Relaxed structures: IrCo3Al4

One point defect at a time was put into IrCo3Al4: Al-on-Co antisite (site 3 of 3); Ir vacancy; Co-on-Ir antisite. The perfect cell has 32 atoms. Its lattice was held, and the atoms relaxed.

IrCo3Al4 (P4/mmm), spin-polarized, relaxed in PBEsol (Quantum ESPRESSO):
{"group": "P4/mmm", "cell": {"a": 4.061, "c": 5.744}, "sites": [["Al", "4i", 0, 0.5, 0.2408], ["Co", "1a", 0, 0, 0], ["Co", "1c", 0.5, 0.5, 0], ["Co", "1d", 0.5, 0.5, 0.5], ["Ir", "1b", 0, 0, 0.5]]}

A neutral Al-on-Co antisite (site 3 of 3) in IrCo3Al4 (P4/mmm), 32-atom cell, spin-polarized, relaxed in PBEsol (Quantum ESPRESSO):
{"group": "I4/mmm", "cell": {"a": 8.121, "c": 11.487}, "sites": [["Al", "2a", 0, 0, 0], ["Al", "16n", 0, 0.2469, 0.3804], ["Al", "16n", 0, 0.2615, 0.124], ["Co", "2b", 0, 0, 0.5], ["Co", "4c", 0, 0.5, 0], ["Co", "4d", 0, 0.5, 0.25], ["Co", "4e", 0, 0, 0.2441], ["Co", "8h", 0.2477, 0.2477, 0], ["Ir", "8f", 0.25, 0.25, 0.25]]}

A neutral Ir vacancy in IrCo3Al4 (P4/mmm), 32-atom cell, spin-polarized, relaxed in PBEsol (Quantum ESPRESSO):
{"group": "I4/mmm", "cell": {"a": 8.121, "c": 11.487}, "sites": [["Al", "16n", 0, 0.2392, 0.3768], ["Al", "16n", 0, 0.2508, 0.13], ["Co", "4d", 0, 0.5, 0.25], ["Co", "4e", 0, 0, 0.247], ["Co", "8f", 0.25, 0.25, 0.25], ["Co", "8h", 0.2471, 0.2471, 0], ["Ir", "2a", 0, 0, 0], ["Ir", "4c", 0, 0.5, 0]]}

A neutral Co-on-Ir antisite in IrCo3Al4 (P4/mmm), 32-atom cell, spin-polarized, relaxed in PBEsol (Quantum ESPRESSO):
{"group": "I4/mmm", "cell": {"a": 8.121, "c": 11.487}, "sites": [["Al", "16n", 0, 0.2452, 0.3734], ["Al", "16n", 0, 0.2506, 0.13], ["Co", "2b", 0, 0, 0.5], ["Co", "4d", 0, 0.5, 0.25], ["Co", "4e", 0, 0, 0.2505], ["Co", "8f", 0.25, 0.25, 0.25], ["Co", "8h", 0.2494, 0.2494, 0.5], ["Ir", "2a", 0, 0, 0], ["Ir", "4c", 0, 0.5, 0]]}
